Relaxed structures: ZrMo3Fe3Ge6

In ZrMo3Fe3Ge6, every Ge atom was replaced by Si or Sn. Each began in the structure of ZrMo3Fe3Ge6, and the atoms and the lattice relaxed within its symmetry.

ZrMo3Fe3Sn6 (Cmm2), held on the lattice of ZrMo3Fe3Ge6, spin-polarized, relaxed in PBE:
{"group": "Cmm2", "cell": {"a": 5.205, "b": 9.209, "c": 8.412}, "sites": [["Fe", "2b", 0, 0.5, 0.745], ["Fe", "4c", 0.25, 0.25, 0.2509], ["Mo", "2b", 0, 0.5, 0.2518], ["Mo", "4c", 0.25, 0.25, 0.7453], ["Sn", "2a", 0, 0, 0.1697], ["Sn", "2a", 0, 0, 0.8425], ["Sn", "4e", 0, 0.3338, 0.4928], ["Sn", "4e", 0, 0.3342, 0.0036], ["Zr", "2a", 0, 0, 0.5058]]}
